Relaxed structures: HfZrN

Superlattices of HfZrN and HfTiN were built with (100) interfaces. Each has n planes of Zr and then n of Ti, and n was varied. Indices refer to the conventional cell of the ordered crystal (P2/m). On the hexagonal axes of the simpler crystal in which Zr and Hf aren't told apart, (100) is of the type {0001}. Each stands free: its atoms and lattice relaxed, so the two kinds of layer share one in-plane lattice. The two pure crystals are given unstrained, in the same structure.

Hf2ZrTiN2 (Pm), 1 + 1 superlattice, relaxed in PBEsol (VASP):
{"group": "Pm", "cell": {"a": 5.065, "b": 3.164, "c": 5.487, "beta": 90.17}, "sites": [["Hf", "1a", 0.2467, 0, 0.3314], ["Hf", "1a", 0.7517, 0, 0.6689], ["N", "1a", 0.0139, 0, 0.9913], ["N", "1b", 0.0034, 0.5, 0.5087], ["Ti", "1b", 0.2288, 0.5, 0.8359], ["Zr", "1b", 0.7556, 0.5, 0.1639]]}

Hf2ZrTiN2 (Pm), 1 + 1 superlattice, relaxed in HSE06 (our DFT code):
{"group": "Pm", "cell": {"a": 5.094, "b": 3.189, "c": 5.515, "beta": 90.17}, "sites": [["Hf", "1a", 0.2499, 0, 0.6704], ["Hf", "1a", 0.749, 0, 0.3305], ["N", "1a", 0.0151, 0, 0.0097], ["N", "1b", 0.0034, 0.5, 0.4906], ["Ti", "1b", 0.2254, 0.5, 0.1652], ["Zr", "1b", 0.7573, 0.5, 0.8335]]}

Hf2ZrTiN2 (P2/m), 2 + 2 superlattice, relaxed in PBEsol (VASP):
{"group": "P2/m", "cell": {"a": 5.487, "b": 3.163, "c": 10.145, "beta": 90.38}, "sites": [["Hf", "2m", 0.3314, 0, 0.6202], ["Hf", "2m", 0.3334, 0, 0.1264], ["N", "1a", 0, 0, 0], ["N", "1c", 0, 0, 0.5], ["N", "1e", 0.5, 0.5, 0], ["N", "1h", 0.5, 0.5, 0.5], ["Ti", "2n", 0.1602, 0.5, 0.3873], ["Zr", "2n", 0.1638, 0.5, 0.8742]]}

Hf2ZrTiN2 (P2/m), 2 + 2 superlattice, relaxed in HSE06 (our DFT code):
{"group": "P2/m", "cell": {"a": 5.526, "b": 3.19, "c": 10.184, "beta": 90.08}, "sites": [["Hf", "2m", 0.3309, 0, 0.6214], ["Hf", "2m", 0.3325, 0, 0.1282], ["N", "1a", 0, 0, 0], ["N", "1c", 0, 0, 0.5], ["N", "1e", 0.5, 0.5, 0], ["N", "1h", 0.5, 0.5, 0.5], ["Ti", "2n", 0.1617, 0.5, 0.3885], ["Zr", "2n", 0.1656, 0.5, 0.8766]]}

HfTiN (P2/m), relaxed in PBEsol (VASP):
{"group": "P2/m", "cell": {"a": 4.988, "b": 3.125, "c": 5.264, "beta": 95.56}, "sites": [["Hf", "2m", 0.2623, 0, 0.6918], ["N", "1a", 0, 0, 0], ["N", "1f", 0, 0.5, 0.5], ["Ti", "2n", 0.2227, 0.5, 0.1862]]}

HfTiN (P2/m), relaxed in HSE06 (our DFT code):
{"group": "P2/m", "cell": {"a": 5.014, "b": 3.12, "c": 5.333, "beta": 92.34}, "sites": [["Hf", "2m", 0.268, 0, 0.6788], ["N", "1a", 0, 0, 0], ["N", "1f", 0, 0.5, 0.5], ["Ti", "2n", 0.215, 0.5, 0.1762]]}
